Crystal record: Mg3HgO4 (P4/mmm)

This crystal was built from Mg3ZnO4 (P4/mmm) by replacing Zn by Hg.

The geometry is from r2SCAN (VASP, 520 eV cutoff) under symmetry constraints. Values from PBEsol (VASP), the machine-learned potential SevenNet-l3i5 and rMS-RPBEl (VASP) follow a separate relaxation.

Computing times, on virtual CPUs of a shared Intel Xeon server
Method | k-points | One run
r2SCAN (VASP) | 13×13×5 | not given
r2SCAN (GPAW) | 13×13×5 | 4.2 min on 8 CPUs
PBEsol (VASP) | 13×13×5 | not given
r2SCAN+rVV10 (VASP) | 13×13×5 | not given
rMS-RPBEl (VASP) | 13×13×5 | not given
HSE06 (VASP) | 12×12×6 | not given
SevenNet-l3i5 | n/a | under 1 s on 1 CPU
One run is the wall time to compute the 8-atom cell from scratch, at fixed geometry with those k-points, plus any analysis of its bands, orbitals and charges, which differs between methods. HSE06 (VASP) takes its exact exchange from every second k-point along each axis.

A machine-learned potential finds that this structure, once disturbed, distorts and gains at least 79 meV per atom. rMS-RPBEl is a regularised meta-GGA “made simple”, meant for molecules on metals. The density of states is a broadened average over interpolated bands, and can be 20% or more from the value at the Fermi level itself.

Property | r2SCAN | PBEsol | SevenNet-l3i5 | rMS-RPBEl
Formation energy (eV/atom) | −2.160 | −2.025 | −1.900 | −1.787
Volume per atom (Å³) | 11.08 | 11.07 | 11.44 | 11.48
Bulk modulus (GPa) | n/a | 142 | 139 | n/a
Density of states at E_F (states/eV per atom) | 0.04 | 0.05 | n/a | 0.05
Shear modulus (GPa) | n/a | 59 | 54 | n/a
Debye temperature from elasticity (K) | n/a | 457 | 439 | n/a
Highest phonon at Γ (cm⁻¹) | n/a | 573 | 545 | n/a

It has no band gap in r2SCAN, and the states at the Fermi level are mainly O p and Hg d.

At 0 K, PBEsol finds it unstable, with imaginary vibration at the zone centre (down to 118i cm⁻¹).

The crystal is tetragonal, P4/mmm (No. 123), with a = 3.131 Å, c = 9.037 Å. Its sites are O 1c (1/2, 1/2, 0), 1d (1/2, 1/2, 1/2), 2g (0, 0, 0.224); Mg 1a (0, 0, 0), 2h (1/2, 1/2, 0.228); Hg 1b (0, 0, 1/2).